Mg8SeTe7 (Pmm2)

This crystal was derived from Hg8SeTe7 (Pmm2; itself made from HgTe by substitution) by replacing Hg by Mg.

Structure relaxed by r2SCAN in the program VASP. Relaxed separately: PBEsol (GPAW) and the machine-learned potential PET-OMat-S+D3(BJ).

Computing times, on virtual CPUs of a shared Intel Xeon server
Method | k-points | One run
r2SCAN (VASP) | 6×3×2 | not given
PBEsol (GPAW) | 6×3×2 | 5.5 min on 4 CPUs
LAK (VASP) | 6×3×2 | not given
HSE06 (VASP) | 4×2×1 | not given
PET-OMat-S+D3(BJ) | n/a | under 1 s on 1 CPU
One run is the wall time to compute the 16-atom cell from scratch, at fixed geometry with those k-points, plus any analysis of its bands, orbitals and charges, which differs between methods.

Spin-orbit coupling is left out of the properties listed below, though the crystal holds Te.

The crystal is orthorhombic (Pmm2). Its primitive cell in POSCAR format:
Mg8SeTe7
1.0
-4.5239 0 0
0 -9.0564 0
0 0 12.7613
Se Te Mg
1 7 8
Direct
0.5 0.5 0.3762
0.5 0 0.3732
0 0.2557 0.619
0.5 0 0.8754
0.5 0.5 0.8746
0 0.2536 0.131
0 0.7464 0.131
0 0.7443 0.619
0 0 0.0052
0.5 0.2643 0.2587
0 0 0.4991
0 0.5 0.484
0.5 0.251 0.7469
0.5 0.749 0.7469
0 0.5 0.0012
0.5 0.7357 0.2587

At 0 K, PET-OMat-S+D3(BJ) finds no imaginary vibration in a supercell of 32 atoms.

Band gap (eV): r2SCAN gives 2.82, PBEsol gives 2.15
Formation energy (eV/atom): r2SCAN gives −1.101, PBEsol gives −0.862, PET-OMat-S+D3(BJ) gives −0.853
Volume per atom (Å³): r2SCAN gives 32.68, PBEsol gives 32.33, PET-OMat-S+D3(BJ) gives 32.04
Bulk modulus (GPa): PET-OMat-S+D3(BJ) gives 38
Harmonic-mean electron mass (m_e): r2SCAN gives 0.231, PBEsol gives 0.185
Harmonic-mean hole mass (m_e): r2SCAN gives 0.48, PBEsol gives 0.42

In r2SCAN the gap is direct; the valence edge is mainly Te p; the conduction edge is mainly Te s and Mg s.